Relaxed structures: Pt3TeSe5

In Pt3TeSe5, one Se atom in 20 (site 2 of 5) was replaced by P or Sb. All runs used one cell of 36 atoms, in which the atoms and the lattice relaxed.

Pt3TeSe5 (P3m1), relaxed in rev-vdW-DF2 (CP2K):
{"group": "P3m1", "cell": {"a": 3.842, "c": 15.415}, "sites": [["Pt", "1a", 0, 0, 0.0121], ["Pt", "1a", 0, 0, 0.3343], ["Pt", "1a", 0, 0, 0.6576], ["Se", "1b", "1/3", "2/3", 0.2512], ["Se", "1b", "1/3", "2/3", 0.574], ["Se", "1c", "2/3", "1/3", 0.0975], ["Se", "1c", "2/3", "1/3", 0.4175], ["Se", "1c", "2/3", "1/3", 0.7406], ["Te", "1b", "1/3", "2/3", 0.9153]]}

P substituting for Se (site 2 of 5) in Pt3TeSe5 (P3m1), 1 in 20, relaxed in PBE+D3(BJ) (VASP):
{"group": "P3m1", "cell": {"a": 7.634, "c": 14.458}, "sites": [["P", "1a", 0, 0, 0.414], ["Pt", "1c", "2/3", "1/3", 0.0088], ["Pt", "1c", "2/3", "1/3", 0.3369], ["Pt", "1c", "2/3", "1/3", 0.6574], ["Pt", "3d", 0.1636, 0.3273, 0.3383], ["Pt", "3d", 0.1665, 0.333, 0.6592], ["Pt", "3d", 0.1668, 0.3336, 0.0081], ["Se", "1a", 0, 0, 0.0981], ["Se", "1a", 0, 0, 0.7459], ["Se", "1b", "1/3", "2/3", 0.2484], ["Se", "1b", "1/3", "2/3", 0.5721], ["Se", "3d", 0.0003, 0.5001, 0.423], ["Se", "3d", 0.0013, 0.5007, 0.0986], ["Se", "3d", 0.3288, 0.1644, 0.5703], ["Se", "3d", 0.3309, 0.1654, 0.2516], ["Se", "3d", 0.5006, 0.0012, 0.7448], ["Te", "1b", "1/3", "2/3", 0.9086], ["Te", "3d", 0.3338, 0.1669, 0.9093]]}

Sb substituting for Se (site 2 of 5) in Pt3TeSe5 (P3m1), 1 in 20, relaxed in PBE+D3(BJ) (VASP):
{"group": "P3m1", "cell": {"a": 7.669, "c": 14.56}, "sites": [["Pt", "1c", "2/3", "1/3", 0.0073], ["Pt", "1c", "2/3", "1/3", 0.335], ["Pt", "1c", "2/3", "1/3", 0.662], ["Pt", "3d", 0.1666, 0.3331, 0.0069], ["Pt", "3d", 0.1669, 0.3338, 0.6622], ["Pt", "3d", 0.1692, 0.3385, 0.3333], ["Sb", "1a", 0, 0, 0.4301], ["Se", "1a", 0, 0, 0.0963], ["Se", "1a", 0, 0, 0.7486], ["Se", "1b", "1/3", "2/3", 0.2365], ["Se", "1b", "1/3", "2/3", 0.575], ["Se", "3d", 0.0007, 0.5004, 0.7474], ["Se", "3d", 0.0013, 0.5006, 0.0959], ["Se", "3d", 0.0032, 0.5016, 0.4188], ["Se", "3d", 0.3306, 0.1653, 0.2507], ["Se", "3d", 0.3308, 0.1654, 0.5755], ["Te", "1b", "1/3", "2/3", 0.9089], ["Te", "3d", 0.3336, 0.1668, 0.9094]]}

Sb substituting for Se (site 2 of 5) in Pt3TeSe5 (P3m1), 1 in 20, relaxed in rev-vdW-DF2 (CP2K):
{"group": "P3m1", "cell": {"a": 7.711, "c": 15.416}, "sites": [["Pt", "1c", "2/3", "1/3", 0.0114], ["Pt", "1c", "2/3", "1/3", 0.3341], ["Pt", "1c", "2/3", "1/3", 0.6597], ["Pt", "3d", 0.1666, 0.3333, 0.0109], ["Pt", "3d", 0.1668, 0.3336, 0.6596], ["Pt", "3d", 0.1694, 0.3388, 0.3325], ["Sb", "1a", 0, 0, 0.4274], ["Se", "1a", 0, 0, 0.0962], ["Se", "1a", 0, 0, 0.7426], ["Se", "1b", "1/3", "2/3", 0.2388], ["Se", "1b", "1/3", "2/3", 0.5758], ["Se", "3d", 0.0008, 0.5004, 0.7419], ["Se", "3d", 0.0014, 0.5007, 0.0961], ["Se", "3d", 0.0035, 0.5017, 0.4149], ["Se", "3d", 0.3306, 0.1653, 0.2527], ["Se", "3d", 0.3318, 0.1659, 0.5763], ["Te", "1b", "1/3", "2/3", 0.9145], ["Te", "3d", 0.3337, 0.1668, 0.9149]]}
